Relaxed structures: TiPt2S2Se4

In TiPt2S2Se4, every Ti atom was replaced by Zr, Sn or Hf. Each began in the structure of TiPt2S2Se4, and the atoms and the lattice relaxed within its symmetry.

ZrPt2S2Se4 (P-3m1), relaxed in rev-vdW-DF2 (VASP):
{"group": "P-3m1", "cell": {"a": 3.721, "c": 16.256}, "sites": [["Pt", "2c", 0, 0, 0.3433], ["S", "2d", "1/3", "2/3", 0.0887], ["Se", "2d", "1/3", "2/3", 0.4241], ["Se", "2d", "1/3", "2/3", 0.7387], ["Zr", "1a", 0, 0, 0]]}

SnPt2S2Se4 (P-3m1), relaxed in rev-vdW-DF2 (VASP):
{"group": "P-3m1", "cell": {"a": 3.755, "c": 15.93}, "sites": [["Pt", "2c", 0, 0, 0.3425], ["S", "2d", "1/3", "2/3", 0.0924], ["Se", "2d", "1/3", "2/3", 0.4239], ["Se", "2d", "1/3", "2/3", 0.74], ["Sn", "1a", 0, 0, 0]]}

HfPt2S2Se4 (P-3m1), relaxed in r2SCAN+D3(BJ) (VASP):
{"group": "P-3m1", "cell": {"a": 3.68, "c": 16.856}, "sites": [["Hf", "1a", 0, 0, 0], ["Pt", "2c", 0, 0, 0.34], ["S", "2d", "1/3", "2/3", 0.0835], ["Se", "2d", "1/3", "2/3", 0.4181], ["Se", "2d", "1/3", "2/3", 0.7389]]}

HfPt2S2Se4 (P-3m1), relaxed in rev-vdW-DF2 (VASP):
{"group": "P-3m1", "cell": {"a": 3.707, "c": 16.437}, "sites": [["Hf", "1a", 0, 0, 0], ["Pt", "2c", 0, 0, 0.3432], ["S", "2d", "1/3", "2/3", 0.0863], ["Se", "2d", "1/3", "2/3", 0.4236], ["Se", "2d", "1/3", "2/3", 0.7385]]}

HfPt2S2Se4 (P-3m1), held on the lattice of TiPt2S2Se4, relaxed in r2SCAN+D3(BJ) (VASP):
{"group": "P-3m1", "cell": {"a": 3.63, "c": 16.45}, "sites": [["Hf", "1a", 0, 0, 0], ["Pt", "2c", 0, 0, 0.3402], ["S", "2d", "1/3", "2/3", 0.0867], ["Se", "2d", "1/3", "2/3", 0.4213], ["Se", "2d", "1/3", "2/3", 0.742]]}

HfPt2S2Se4 (P-3m1), held on the lattice of TiPt2S2Se4, relaxed in rev-vdW-DF2 (VASP):
{"group": "P-3m1", "cell": {"a": 3.66, "c": 15.981}, "sites": [["Hf", "1a", 0, 0, 0], ["Pt", "2c", 0, 0, 0.3419], ["S", "2d", "1/3", "2/3", 0.0898], ["Se", "2d", "1/3", "2/3", 0.4256], ["Se", "2d", "1/3", "2/3", 0.7432]]}
